Relaxed structures: SrRh2Sn2

In SrRh2Sn2, a fraction x of the Sr atoms was replaced by Ca. Every composition used one cell of 10 atoms with 2 of these sites, and the atoms and the lattice relaxed.

SrRh2Sn2 (Fmmm), relaxed in r2SCAN (our DFT code):
{"group": "Fmmm", "cell": {"a": 6.276, "b": 6.278, "c": 11.514}, "sites": [["Rh", "8f", 0.25, 0.25, 0.25], ["Sn", "8i", 0, 0, 0.3676], ["Sr", "4a", 0, 0, 0]]}

SrRh2Sn2 (Fmmm), relaxed in PBEsol (our DFT code):
{"group": "Fmmm", "cell": {"a": 6.219, "b": 6.222, "c": 11.429}, "sites": [["Rh", "8f", 0.25, 0.25, 0.25], ["Sn", "8i", 0, 0, 0.3694], ["Sr", "4a", 0, 0, 0]]}

SrRh2Sn2 (Fmmm), relaxed in optPBE-vdW (VASP):
{"group": "Fmmm", "cell": {"a": 6.344, "b": 6.346, "c": 11.59}, "sites": [["Rh", "8f", 0.25, 0.25, 0.25], ["Sn", "8i", 0, 0, 0.3685], ["Sr", "4a", 0, 0, 0]]}

SrRh2Sn2 (Fmmm), relaxed in r2SCAN+rVV10 (our DFT code):
{"group": "Fmmm", "cell": {"a": 6.249, "b": 6.251, "c": 11.452}, "sites": [["Rh", "8f", 0.25, 0.25, 0.25], ["Sn", "8i", 0, 0, 0.3684], ["Sr", "4a", 0, 0, 0]]}

SrRh2Sn2 (Fmmm), relaxed in HSE06 (our DFT code):
{"group": "Fmmm", "cell": {"a": 6.272, "b": 6.272, "c": 11.444}, "sites": [["Rh", "8f", 0.25, 0.25, 0.25], ["Sn", "8i", 0, 0, 0.3668], ["Sr", "4a", 0, 0, 0]]}

SrRh2Sn2 (Fmmm), relaxed in rev-vdW-DF2 (CP2K):
{"group": "Fmmm", "cell": {"a": 6.351, "b": 6.355, "c": 11.651}, "sites": [["Rh", "8f", 0.25, 0.25, 0.25], ["Sn", "8i", 0, 0, 0.3697], ["Sr", "4a", 0, 0, 0]]}

SrCaRh4Sn4 (Cmmm), relaxed in PBEsol (our DFT code):
{"group": "Cmmm", "cell": {"a": 6.178, "b": 11.353, "c": 6.176}, "sites": [["Ca", "2a", 0, 0, 0], ["Rh", "8m", 0.25, 0.25, 0.2477], ["Sn", "4i", 0, 0.3723, 0], ["Sn", "4j", 0, 0.1299, 0.5], ["Sr", "2c", 0, 0.5, 0.5]]}

SrCaRh4Sn4 (Cmmm), relaxed in optPBE-vdW (VASP):
{"group": "Cmmm", "cell": {"a": 6.3, "b": 11.504, "c": 6.296}, "sites": [["Ca", "2a", 0, 0, 0], ["Rh", "8m", 0.25, 0.25, 0.2478], ["Sn", "4i", 0, 0.3715, 0], ["Sn", "4j", 0, 0.1306, 0.5], ["Sr", "2c", 0, 0.5, 0.5]]}

SrCaRh4Sn4 (Cmmm), relaxed in r2SCAN+rVV10 (our DFT code):
{"group": "Cmmm", "cell": {"a": 6.207, "b": 11.363, "c": 6.204}, "sites": [["Ca", "2a", 0, 0, 0], ["Rh", "8m", 0.25, 0.25, 0.2478], ["Sn", "4i", 0, 0.3715, 0], ["Sn", "4j", 0, 0.1307, 0.5], ["Sr", "2c", 0, 0.5, 0.5]]}

SrCaRh4Sn4 (Cmmm), relaxed in HSE06 (our DFT code):
{"group": "Cmmm", "cell": {"a": 6.23, "b": 11.345, "c": 6.232}, "sites": [["Ca", "2a", 0, 0, 0], ["Rh", "8m", 0.25, 0.25, 0.2476], ["Sn", "4i", 0, 0.37, 0], ["Sn", "4j", 0, 0.1326, 0.5], ["Sr", "2c", 0, 0.5, 0.5]]}

SrCaRh4Sn4 (Cmmm), relaxed in rev-vdW-DF2 (CP2K):
{"group": "Cmmm", "cell": {"a": 6.303, "b": 11.582, "c": 6.302}, "sites": [["Ca", "2a", 0, 0, 0], ["Rh", "8m", 0.25, 0.25, 0.2468], ["Sn", "4i", 0, 0.3731, 0], ["Sn", "4j", 0, 0.1298, 0.5], ["Sr", "2c", 0, 0.5, 0.5]]}

CaRh2Sn2 (Fmmm), relaxed in r2SCAN (our DFT code):
{"group": "Fmmm", "cell": {"a": 6.18, "b": 6.186, "c": 11.335}, "sites": [["Ca", "4a", 0, 0, 0], ["Rh", "8f", 0.25, 0.25, 0.25], ["Sn", "8i", 0, 0, 0.3717]]}

CaRh2Sn2 (Fmmm), relaxed in PBEsol (our DFT code):
{"group": "Fmmm", "cell": {"a": 6.124, "b": 6.13, "c": 11.304}, "sites": [["Ca", "4a", 0, 0, 0], ["Rh", "8f", 0.25, 0.25, 0.25], ["Sn", "8i", 0, 0, 0.373]]}

CaRh2Sn2 (Fmmm), relaxed in optPBE-vdW (VASP):
{"group": "Fmmm", "cell": {"a": 6.24, "b": 6.247, "c": 11.447}, "sites": [["Ca", "4a", 0, 0, 0], ["Rh", "8f", 0.25, 0.25, 0.25], ["Sn", "8i", 0, 0, 0.3725]]}

CaRh2Sn2 (Fmmm), relaxed in r2SCAN+rVV10 (our DFT code):
{"group": "Fmmm", "cell": {"a": 6.151, "b": 6.154, "c": 11.306}, "sites": [["Ca", "4a", 0, 0, 0], ["Rh", "8f", 0.25, 0.25, 0.25], ["Sn", "8i", 0, 0, 0.3724]]}

CaRh2Sn2 (Fmmm), relaxed in HSE06 (our DFT code):
{"group": "Fmmm", "cell": {"a": 6.182, "b": 6.184, "c": 11.273}, "sites": [["Ca", "4a", 0, 0, 0], ["Rh", "8f", 0.25, 0.25, 0.25], ["Sn", "8i", 0, 0, 0.3707]]}

CaRh2Sn2 (Fmmm), relaxed in rev-vdW-DF2 (CP2K):
{"group": "Fmmm", "cell": {"a": 6.24, "b": 6.244, "c": 11.545}, "sites": [["Ca", "4a", 0, 0, 0], ["Rh", "8f", 0.25, 0.25, 0.25], ["Sn", "8i", 0, 0, 0.3738]]}
